Relaxed structures: Zn2GaAl3O8

A uniaxial stress strained Zn2GaAl3O8 along [010]. Positive strain is tensile. Indices refer to the conventional cell of the ordered crystal (Cm). On the hexagonal axes of the simpler crystal in which Al and Ga aren't told apart, [010] is of the type <11-20>. The atoms and the rest of the lattice relaxed, so that the only stress is the imposed one.

Zn2GaAl3O8 (Cm), +1% uniaxial strain along [010], relaxed in PBEsol (VASP):
{"group": "Cm", "cell": {"a": 17.111, "b": 3.121, "c": 5.322, "beta": 96.18}, "sites": [["Al", "2a", 0.3239, 0, 0.1072], ["Al", "2a", 0.4928, 0.5, 0.9982], ["Al", "2a", 0.4929, 0, 0.4974], ["Ga", "2a", 0.3218, 0.5, 0.6099], ["O", "2a", 0.0476, 0, 0.3466], ["O", "2a", 0.0481, 0.5, 0.8502], ["O", "2a", 0.2058, 0.5, 0.5667], ["O", "2a", 0.2108, 0, 0.0655], ["O", "2a", 0.3257, 0.5, 0.9546], ["O", "2a", 0.3257, 0, 0.4365], ["O", "2a", 0.4393, 0, 0.1456], ["O", "2a", 0.4415, 0.5, 0.6485], ["Zn", "2a", 0.1622, 0, 0.382], ["Zn", "2a", 0.1625, 0.5, 0.8911]]}

Zn2GaAl3O8 (Cm), +2% uniaxial strain along [010], relaxed in PBEsol (VASP):
14
Lattice="3.1523 0.0001 -0.0002 0.0002 5.2915 -0.0214 -1.5767 -0.9161 8.4965" pbc="T T T"
Al 0 -0.005 0.123
Al 1.576 2.645 0.11
O 0 1.751 0.987
O 1.576 4.408 1.015
O 0 -0.097 2.963
Ga 0 1.735 3.021
O 1.576 2.646 2.953
Al 1.576 4.398 2.973
O 1.576 4.431 4.897
O 0 1.769 4.992
Zn 0 -0.04 5.73
Zn 1.577 2.654 5.723
O -0.001 -0.03 7.677
O 1.576 2.633 7.675

Zn2GaAl3O8 (Cm), +3% uniaxial strain along [010], relaxed in PBEsol (VASP):
14
Lattice="3.1832 0.0001 -0.0004 0.0002 5.2618 -0.0318 -1.5927 -0.9276 8.4847" pbc="T T T"
Al -0.001 -0.006 0.124
Al 1.591 2.63 0.104
O 0 1.739 0.983
O 1.591 4.379 1.005
O 1.591 2.608 2.945
O -0.001 -0.12 2.959
Ga 0 1.715 3.012
Al 1.591 4.364 2.96
O 1.592 4.413 4.881
O 0.001 1.765 4.983
Zn 0 -0.048 5.717
Zn 1.592 2.631 5.705
O -0.002 -0.04 7.665
O 1.59 2.607 7.657

Zn2GaAl3O8 (Cm), +3% uniaxial strain along [010], other dimensions held, relaxed in PBEsol (VASP):
14
Lattice="3.1832 0 0.0002 0.0001 5.3521 0.0006 -1.5912 -0.891 8.5183" pbc="T T T"
Al 0 0.003 0.123
Al 1.591 2.685 0.12
O 0 1.777 0.997
O 1.591 4.463 1.035
O 0 -0.086 2.974
Ga 0 1.764 3.032
O 1.592 2.688 2.98
Al 1.592 4.457 3.003
O 1.592 4.494 4.937
O 0.001 1.801 5.016
Zn 0.001 -0.025 5.74
Zn 1.593 2.694 5.742
O 0 0.018 7.703
O 1.592 2.71 7.711
